Relaxed structures: MgLa2Y

In MgLa2Y, every Mg atom was replaced by Al or Ag. Each began in the structure of MgLa2Y, and the atoms and the lattice relaxed within its symmetry.

MgLa2Y (P4mm), relaxed in LDA (VASP):
{"group": "P4mm", "cell": {"a": 3.603, "c": 9.015}, "sites": [["La", "1a", 0, 0, 0.0102], ["La", "1b", 0.5, 0.5, 0.2789], ["Mg", "1b", 0.5, 0.5, 0.7631], ["Y", "1a", 0, 0, 0.5436]]}

MgLa2Y (P4mm), relaxed in rMS-RPBEl (VASP):
{"group": "P4mm", "cell": {"a": 3.764, "c": 9.316}, "sites": [["La", "1a", 0, 0, 0.0019], ["La", "1b", 0.5, 0.5, 0.2792], ["Mg", "1b", 0.5, 0.5, 0.7641], ["Y", "1a", 0, 0, 0.5507]]}

AlLa2Y (P4mm), unstable to distortion according to a learned potential, relaxed in PBEsol (our DFT code):
{"group": "P4mm", "cell": {"a": 3.606, "c": 8.838}, "sites": [["Al", "1b", 0.5, 0.5, 0.7625], ["La", "1a", 0, 0, 0.9899], ["La", "1b", 0.5, 0.5, 0.279], ["Y", "1a", 0, 0, 0.5646]]}

AlLa2Y (P4mm), unstable to distortion according to a learned potential, relaxed in LDA (VASP) (doubtful: it relaxed to a cell whose proportions differ from the given one's by over 8%):
{"group": "P4mm", "cell": {"a": 3.564, "c": 8.674}, "sites": [["Al", "1b", 0.5, 0.5, 0.7617], ["La", "1a", 0, 0, 0.9934], ["La", "1b", 0.5, 0.5, 0.2784], ["Y", "1a", 0, 0, 0.5623]]}

AlLa2Y (P4mm), unstable to distortion according to a learned potential, relaxed in rMS-RPBEl (VASP):
{"group": "P4mm", "cell": {"a": 3.628, "c": 9.438}, "sites": [["Al", "1b", 0.5, 0.5, 0.7636], ["La", "1a", 0, 0, 0.9792], ["La", "1b", 0.5, 0.5, 0.2838], ["Y", "1a", 0, 0, 0.5694]]}

AgLa2Y (P4mm), relaxed in PBEsol (our DFT code):
{"group": "P4mm", "cell": {"a": 3.65, "c": 8.645}, "sites": [["Ag", "1b", 0.5, 0.5, 0.7574], ["La", "1a", 0, 0, 0.9899], ["La", "1b", 0.5, 0.5, 0.2808], ["Y", "1a", 0, 0, 0.5679]]}

AgLa2Y (P4mm), relaxed in LDA (VASP):
{"group": "P4mm", "cell": {"a": 3.596, "c": 8.477}, "sites": [["Ag", "1b", 0.5, 0.5, 0.7574], ["La", "1a", 0, 0, 0.9927], ["La", "1b", 0.5, 0.5, 0.2806], ["Y", "1a", 0, 0, 0.5651]]}

AgLa2Y (P4mm), relaxed in rMS-RPBEl (VASP):
{"group": "P4mm", "cell": {"a": 3.717, "c": 8.986}, "sites": [["Ag", "1b", 0.5, 0.5, 0.7566], ["La", "1a", 0, 0, 0.9849], ["La", "1b", 0.5, 0.5, 0.2799], ["Y", "1a", 0, 0, 0.5745]]}

AgLa2Y (P4mm), held on the lattice of MgLa2Y, relaxed in r2SCAN (our DFT code):
{"group": "P4mm", "cell": {"a": 3.776, "c": 9.213}, "sites": [["Ag", "1b", 0.5, 0.5, 0.7524], ["La", "1a", 0, 0, 0.9804], ["La", "1b", 0.5, 0.5, 0.2835], ["Y", "1a", 0, 0, 0.5797]]}

AgLa2Y (P4mm), held on the lattice of MgLa2Y, relaxed in PBEsol (our DFT code):
{"group": "P4mm", "cell": {"a": 3.666, "c": 9.126}, "sites": [["Ag", "1b", 0.5, 0.5, 0.7555], ["La", "1a", 0, 0, 0.9847], ["La", "1b", 0.5, 0.5, 0.2828], ["Y", "1a", 0, 0, 0.573]]}

AgLa2Y (P4mm), held on the lattice of MgLa2Y, relaxed in LDA (VASP):
{"group": "P4mm", "cell": {"a": 3.603, "c": 9.015}, "sites": [["Ag", "1b", 0.5, 0.5, 0.7557], ["La", "1a", 0, 0, 0.9862], ["La", "1b", 0.5, 0.5, 0.2828], ["Y", "1a", 0, 0, 0.5712]]}

AgLa2Y (P4mm), held on the lattice of MgLa2Y, relaxed in rMS-RPBEl (VASP):
{"group": "P4mm", "cell": {"a": 3.764, "c": 9.317}, "sites": [["Ag", "1b", 0.5, 0.5, 0.7543], ["La", "1a", 0, 0, 0.9803], ["La", "1b", 0.5, 0.5, 0.2825], ["Y", "1a", 0, 0, 0.5788]]}
